Rb2VNbO6 (Fm-3m)

Rb2VNbO6 was built from K2TaNbO6 (Fm-3m) by replacing K by Na, then replacing Na by Rb, then replacing Ta by V.

Method
We optimised the atoms and lattice with plane-wave r2SCAN in VASP, keeping the symmetry. We then ran G0W0@PBE (VASP) on the result. For comparison we relaxed it with PBEsol (VASP) and the machine-learned potential PET-OMAD-S.

Computing times, on virtual CPUs of a shared Intel Xeon server
Method | k-points | One run
r2SCAN (VASP) | 5×5×5 | not given
r2SCAN (GPAW) | 5×5×5 | 8.5 min on 8 CPUs
PBEsol (VASP) | 5×5×5 | not given
rSCAN (VASP) | 5×5×5 | not given
HSE06 (VASP) | 3×3×3 | not given
G0W0@PBE (VASP) | 2×2×2 | not given
PET-OMAD-S | n/a | under 1 s on 1 CPU
One run is the wall time to compute the 10-atom cell from scratch, at fixed geometry with those k-points, plus any analysis of its bands, orbitals and charges, which differs between methods.

A machine-learned potential finds that this structure, once disturbed, distorts and gains at least 164 meV per atom. The G0W0@PBE gap is rough, as its k-mesh is coarse.

Structure
data_Rb2VNbO6
_symmetry_space_group_name_H-M 'Fm-3m'
_symmetry_Int_Tables_number 225
_cell_length_a 7.897
_cell_length_b 7.897
_cell_length_c 7.897
_cell_angle_alpha 90
_cell_angle_beta 90
_cell_angle_gamma 90
loop_
_atom_site_label
_atom_site_fract_x
_atom_site_fract_y
_atom_site_fract_z
O1 0 0 0.2565
Rb1 0.25 0.25 0.25
Nb1 0 0 0
V1 0 0 0.5

Nb has 6 O at 2.03 Å; V has 6 O at 1.92 Å.

Stability
At 0 K, r2SCAN finds a vibration that is very soft or unstable.

Properties
Property | Method and value
Band gap (eV) | r2SCAN gives 0.85, G0W0@PBE gives 1.15, PBEsol gives 0.58
Formation energy (eV/atom) | r2SCAN gives −2.464, PBEsol gives −2.325
Volume per atom (Å³) | r2SCAN gives 12.31, PBEsol gives 12.17, PET-OMAD-S gives 12.13
Bulk modulus (GPa) | PET-OMAD-S gives 177
Highest TO phonon at Γ (cm⁻¹) | PBEsol gives 786, PET-OMAD-S gives 789

In r2SCAN the gap is direct; the valence edge is mainly O p; the conduction edge is mainly V d and Nb d. The hybrid HSE06 in the program VASP disagrees on the band gap, giving 1.63 eV.